Relaxed structures: SrPtO3

Films of SrPtO3 with (11-20) faces were cut to different thicknesses. Each has the bulk's composition, and bare surfaces. Indices refer to the conventional cell of the ordered crystal (R-3). The in-plane lattice was held at the bulk's, and all atoms relaxed.

SrPtO3 (R-3), relaxed in PBEsol:
{"group": "R-3", "cell": {"a": 5.534, "c": 15.69}, "sites": [["O", "18f", 0.0114, 0.3805, 0.9321], ["Pt", "6c", 0, 0, 0.337], ["Sr", "6c", 0, 0, 0.1353]]}

SrPtO3 (R-3), relaxed in r2SCAN+D3(BJ):
{"group": "R-3", "cell": {"a": 5.528, "c": 15.801}, "sites": [["O", "18f", 0.0113, 0.6296, 0.9317], ["Pt", "6c", 0, 0, 0.3369], ["Sr", "6c", 0, 0, 0.1358]]}

The (11-20) surface of SrPtO3 (R-3), 5.5 Å film, relaxed in r2SCAN:
20
Lattice="8.3042 -0.0425 0 -0.8759 6.1221 0 0 0 17.9367" pbc="T T F"
O 2.762 0.71 6.374
O 5.854 3.486 6.492
Sr 2.255 4.372 6.716
O -0.1 5.067 7.046
Pt 6.213 5.137 7.191
O 4.29 5.419 7.368
Sr 4.768 1.623 7.536
Pt 1.414 0.709 7.668
O 7.63 0.639 8.051
O 2.315 2.462 8.239
O 1.399 0.578 9.698
O 4.388 2.358 9.886
Pt 2.301 2.331 10.269
Sr 7.25 1.375 10.401
O 6.852 3.7 10.569
Pt 4.93 3.982 10.746
O 2.938 4.095 10.891
Sr 0.583 4.79 11.22
O 5.288 5.634 11.445
O 0.953 2.33 11.563

The (11-20) surface of SrPtO3 (R-3), 5.5 Å film, relaxed in PBEsol:
20
Lattice="8.2579 0.0003 0 -0.8397 6.071 0 0 0 17.9367" pbc="T T F"
O 2.769 0.703 6.366
O 5.837 3.461 6.505
Sr 2.269 4.347 6.724
O -0.088 5.037 7.017
Pt 6.199 5.115 7.204
O 4.292 5.386 7.4
Sr 4.737 1.632 7.552
Pt 1.419 0.702 7.664
O 7.593 0.676 8.046
O 2.316 2.438 8.224
O 1.393 0.598 9.713
O 4.374 2.36 9.891
Pt 2.29 2.333 10.273
Sr 7.23 1.404 10.385
O 6.835 3.721 10.537
Pt 4.928 3.992 10.733
O 2.958 4.069 10.919
Sr 0.601 4.76 11.212
O 5.291 5.646 11.432
O 0.94 2.332 11.57

The (11-20) surface of SrPtO3 (R-3), 5.5 Å film, relaxed in r2SCAN+D3(BJ):
20
Lattice="8.2751 -0.0332 0 -0.8661 6.097 0 0 0 17.9367" pbc="T T F"
O 2.749 0.704 6.369
O 5.855 3.449 6.497
Sr 2.245 4.334 6.699
O -0.091 5.032 7.057
Pt 6.196 5.102 7.2
O 4.273 5.368 7.374
Sr 4.756 1.598 7.544
Pt 1.409 0.701 7.671
O 7.592 0.634 8.055
O 2.312 2.452 8.238
O 1.392 0.58 9.699
O 4.388 2.364 9.881
Pt 2.296 2.331 10.266
Sr 7.223 1.401 10.393
O 6.841 3.728 10.562
Pt 4.917 3.994 10.737
O 2.93 4.097 10.879
Sr 0.593 4.795 11.238
O 5.259 5.647 11.44
O 0.956 2.328 11.567

The (11-20) surface of SrPtO3 (R-3), 8.3 Å film, relaxed in r2SCAN:
30
Lattice="8.3042 -0.0425 0 -0.8759 6.1221 0 0 0 20.704" pbc="T T F"
O 2.818 0.666 6.618
O 5.343 3.721 6.676
Sr 2.402 4.405 7.051
Sr 4.914 1.446 7.466
O -0.148 4.959 7.453
Pt 1.238 0.733 7.858
Pt 6.09 4.952 7.867
O 7.614 0.82 8.227
O 1.875 2.602 8.577
O 4.227 5.157 8.632
O 2.738 0.21 9.055
O 4.614 2.414 9.63
O 6.486 4.839 9.825
Sr 0.593 4.605 10.145
Pt 2.744 1.83 10.239
Pt 4.684 4.249 10.465
Sr 6.836 1.475 10.559
O 0.943 1.241 10.879
O 2.815 3.666 11.074
O 4.69 5.87 11.649
O 3.201 0.923 12.072
O 5.553 3.478 12.128
O -0.186 5.259 12.477
Pt 1.338 1.127 12.837
Pt 6.19 5.347 12.846
Sr 2.515 4.634 13.238
O 7.577 1.121 13.251
Sr 5.027 1.675 13.653
O 2.085 2.359 14.028
O 4.61 5.413 14.086

The (11-20) surface of SrPtO3 (R-3), 8.3 Å film, relaxed in PBEsol:
30
Lattice="8.2579 0.0003 0 -0.8397 6.071 0 0 0 20.704" pbc="T T F"
O 2.801 0.674 6.622
O 5.325 3.711 6.696
Sr 2.41 4.388 7.067
Sr 4.87 1.462 7.48
O -0.127 4.918 7.46
Pt 1.231 0.736 7.865
Pt 6.076 4.948 7.875
O 7.58 0.861 8.209
O 1.886 2.587 8.569
O 4.219 5.144 8.64
O 2.754 0.218 9.046
O 4.605 2.42 9.637
O 6.461 4.886 9.845
Pt 2.746 1.819 10.235
Sr 0.602 4.615 10.152
Pt 4.673 4.252 10.469
Sr 6.817 1.456 10.552
O 0.957 1.185 10.859
O 2.813 3.651 11.067
O 4.664 5.853 11.658
O 3.199 0.928 12.064
O 5.532 3.484 12.135
O -0.162 5.211 12.495
Pt 1.342 1.123 12.829
Pt 6.187 5.336 12.839
O 7.545 1.153 13.244
Sr 2.548 4.609 13.224
Sr 5.008 1.683 13.637
O 2.093 2.361 14.008
O 4.617 5.398 14.083

The (11-20) surface of SrPtO3 (R-3), 8.3 Å film, relaxed in r2SCAN+D3(BJ):
30
Lattice="8.2751 -0.0332 0 -0.8661 6.097 0 0 0 20.704" pbc="T T F"
O 2.81 0.68 6.621
O 5.315 3.721 6.671
Sr 2.405 4.389 7.045
O -0.145 4.941 7.448
Sr 4.911 1.446 7.466
Pt 1.229 0.739 7.859
Pt 6.069 4.942 7.869
O 7.577 0.833 8.236
O 1.861 2.605 8.583
O 4.21 5.145 8.641
O 2.726 0.21 9.053
O 4.6 2.408 9.625
O 6.472 4.82 9.824
Sr 0.601 4.571 10.134
Pt 2.736 1.826 10.238
Pt 4.673 4.238 10.466
Sr 6.808 1.493 10.57
O 0.937 1.244 10.88
O 2.809 3.655 11.079
O 4.684 5.854 11.651
O 3.199 0.919 12.063
O 5.548 3.459 12.121
O -0.168 5.231 12.468
Pt 1.34 1.122 12.835
Pt 6.18 5.325 12.845
Sr 2.498 4.618 13.238
O 7.554 1.123 13.256
Sr 5.004 1.675 13.659
O 2.094 2.343 14.033
O 4.599 5.383 14.083

The (11-20) surface of SrPtO3 (R-3), 11.1 Å film, relaxed in r2SCAN:
40
Lattice="8.3042 -0.0425 0 -0.8759 6.1221 0 0 0 23.4713" pbc="T T F"
O 5.041 3.872 6.556
O 2.866 0.658 6.863
Sr 2.403 4.437 7.134
O -0.364 5.146 7.099
Sr 4.933 1.587 7.379
Pt 5.927 5.062 7.714
Pt 1.115 0.77 7.81
O 7.434 0.899 8.019
O 1.716 2.639 8.64
O 4.141 5.235 8.722
O 2.219 0.24 9.368
O 4.501 2.347 9.606
O 6.535 4.883 9.594
Sr 6.905 1.276 10.304
Sr 0.472 4.296 10.257
Pt 2.566 1.955 10.365
Pt 4.817 4.217 10.405
O 2.968 3.755 11.143
O 0.729 1.916 11.252
O 5.084 5.792 11.691
O 6.059 3.327 11.78
O 2.985 1.124 12.219
O -0.13 5.407 12.329
Pt 1.148 1.084 13.107
Pt 6.326 4.903 13.066
Sr 5.113 1.721 13.168
Sr 2.366 4.866 13.214
O 7.517 0.65 13.866
O 4.607 4.236 13.877
O 1.495 2.8 14.103
O 7.001 3.884 14.75
O 1.998 0.401 14.831
O 4.584 2.098 15.452
Pt 2.599 2.27 15.662
Pt 5.215 4.058 15.758
Sr 7.085 1.41 16.092
Sr 0.435 4.725 16.337
O 3.202 4.016 16.372
O 0.848 2.382 16.609
O 6.102 5.247 16.916

The (11-20) surface of SrPtO3 (R-3), 11.1 Å film, relaxed in PBEsol:
40
Lattice="8.2579 0.0003 0 -0.8397 6.071 0 0 0 23.4713" pbc="T T F"
O 4.984 3.885 6.552
O 2.845 0.648 6.886
O -0.423 5.18 6.993
Sr 2.434 4.412 7.147
Sr 4.887 1.613 7.384
Pt 5.883 5.072 7.702
Pt 1.076 0.771 7.792
O 7.359 0.946 8.022
O 1.697 2.622 8.633
O 4.117 5.208 8.742
O 2.159 0.258 9.396
O 4.476 2.349 9.601
O 6.519 4.878 9.584
Sr 6.883 1.293 10.304
Sr 0.484 4.271 10.274
Pt 2.552 1.953 10.363
Pt 4.812 4.209 10.402
O 2.977 3.743 11.141
O 0.728 1.906 11.265
O 5.084 5.778 11.686
O 6.043 3.329 11.785
O 2.981 1.129 12.206
O -0.108 5.364 12.331
Pt 1.157 1.082 13.108
Pt 6.315 4.898 13.069
Sr 5.084 1.743 13.167
Sr 2.385 4.836 13.198
O 7.491 0.687 13.87
O 4.608 4.229 13.888
O 1.55 2.778 14.075
O 7.01 3.899 14.729
O 2.012 0.414 14.839
O 4.608 2.09 15.449
Pt 2.633 2.265 15.68
Pt 5.244 4.035 15.769
Sr 7.08 1.423 16.087
Sr 0.435 4.695 16.325
O 3.292 3.926 16.479
O 0.864 2.388 16.585
O 6.143 5.222 16.92

The (11-20) surface of SrPtO3 (R-3), 11.1 Å film, relaxed in r2SCAN+D3(BJ):
40
Lattice="8.2751 -0.0332 0 -0.8661 6.097 0 0 0 23.4713" pbc="T T F"
O 5.024 3.856 6.561
O 2.849 0.663 6.858
Sr 2.386 4.416 7.136
O -0.349 5.106 7.123
Sr 4.915 1.578 7.387
Pt 5.91 5.04 7.722
Pt 1.11 0.766 7.823
O 7.406 0.905 8.02
O 1.713 2.628 8.647
O 4.124 5.219 8.726
O 2.238 0.232 9.362
O 4.492 2.338 9.611
O 6.517 4.873 9.602
Sr 6.875 1.285 10.303
Sr 0.478 4.279 10.257
Pt 2.564 1.945 10.368
Pt 4.802 4.206 10.41
O 2.955 3.743 11.147
O 0.725 1.906 11.249
O 5.066 5.779 11.692
O 6.047 3.316 11.78
O 2.98 1.126 12.222
O -0.117 5.385 12.325
Pt 1.141 1.086 13.103
Pt 6.312 4.89 13.062
Sr 5.104 1.713 13.168
Sr 2.36 4.85 13.214
O 7.487 0.661 13.86
O 4.597 4.223 13.87
O 1.466 2.8 14.109
O 6.99 3.876 14.745
O 1.992 0.404 14.825
O 4.574 2.094 15.452
Pt 2.594 2.266 15.648
Pt 5.204 4.056 15.749
Sr 7.064 1.42 16.085
O 3.187 4.023 16.349
Sr 0.453 4.713 16.335
O 0.855 2.369 16.613
O 6.09 5.24 16.91
